Relaxed structures: MoRu2Co

One point defect at a time was put into MoRu2Co: Co vacancy; Mo vacancy. The perfect cell has 32 atoms. Its lattice was held, and the atoms relaxed.

A neutral Co vacancy in MoRu2Co (P4/mmm), 32-atom cell, relaxed in PBE (VASP):
{"group": "I4/mmm", "cell": {"a": 7.569, "c": 14.962}, "sites": [["Co", "2a", 0, 0, 0], ["Co", "4c", 0, 0.5, 0], ["Co", "4d", 0, 0.5, 0.25], ["Co", "4e", 0, 0, 0.2512], ["Mo", "8f", 0.25, 0.25, 0.25], ["Mo", "8h", 0.2473, 0.2473, 0.5], ["Ru", "16n", 0, 0.2493, 0.1244], ["Ru", "16n", 0, 0.2498, 0.3747]]}

A neutral Mo vacancy in MoRu2Co (P4/mmm), 32-atom cell, relaxed in PBE (VASP):
{"group": "I4/mmm", "cell": {"a": 7.569, "c": 14.962}, "sites": [["Co", "8f", 0.25, 0.25, 0.25], ["Co", "8h", 0.2478, 0.2478, 0.5], ["Mo", "2b", 0, 0, 0.5], ["Mo", "4c", 0, 0.5, 0], ["Mo", "4d", 0, 0.5, 0.25], ["Mo", "4e", 0, 0, 0.2485], ["Ru", "16n", 0, 0.2468, 0.1227], ["Ru", "16n", 0, 0.2486, 0.3746]]}
